Computed properties of BaTiSe3 (P4mm)

This crystal was built from BaTiO3 (P4mm) by replacing O by Se.

Method
Structure relaxed by r2SCAN in our DFT code. Relaxed separately: the hybrid HSE06 (our DFT code), PBEsol (our DFT code) and the machine-learned potential MACE-MPA-0.

Computing times, on virtual CPUs of a shared AMD EPYC server
Method | k-points | One run
r2SCAN (our DFT code) | 8×8×8 | 61 s on 1 CPU
r2SCAN (VASP) | 8×8×8 | not given
PBEsol (our DFT code) | 8×8×8 | 23 s on 1 CPU
r2SCAN+D3(BJ) (our DFT code) | 8×8×8 | 56 s on 1 CPU
HSE06 (our DFT code) | 8×8×8 | 2.2 min on 12 CPUs
HISS (our DFT code) | 8×8×8 | 3.8 min on 16 CPUs
MACE-MPA-0 | n/a | under 1 s on 1 CPU
One run is the wall time to compute the 5-atom cell from scratch, at fixed geometry with those k-points, plus any analysis of its bands, orbitals and charges, which differs between methods.

A machine-learned potential finds that this structure, once disturbed, distorts and gains at least 32 meV per atom. HSE06 tends to make a metal's bands too wide and its moments too large, so a GGA is often nearer to measurement. The density of states is a broadened average over interpolated bands, and can be 20% or more from the value at the Fermi level itself.

Properties
Property | r2SCAN | HSE06 | PBEsol | MACE-MPA-0
Formation energy (eV/atom) | −1.677 | −1.596 | −1.463 | −1.432
Volume per atom (Å³) | 26.17 | 25.86 | 24.93 | 26.60
Bulk modulus (GPa) | n/a | n/a | 62 | n/a
Density of states at E_F (states/eV per atom) | 0.13 | 0.04 | 0.28 | n/a
Highest phonon at Γ (cm⁻¹) | n/a | n/a | n/a | 283

It has no band gap in r2SCAN, and the states at the Fermi level are mainly Se p and Ti d. It has none in HSE06 either.

Stability
At 0 K, SOGGA in the program VASP finds no imaginary vibration at the zone centre, though local-orbital WC in the program SIESTA finds it unstable, with imaginary vibration at the zone centre (down to 30i cm⁻¹).

Structure
The crystal is tetragonal, P4mm (No. 99), with a = 5.021 Å, c = 5.190 Å. Its sites are Se 1b (1/2, 1/2, 0.006), 2c (0, 1/2, 0.525); Ti 1b (1/2, 1/2, 0.458); Ba 1a (0, 0, 0.010).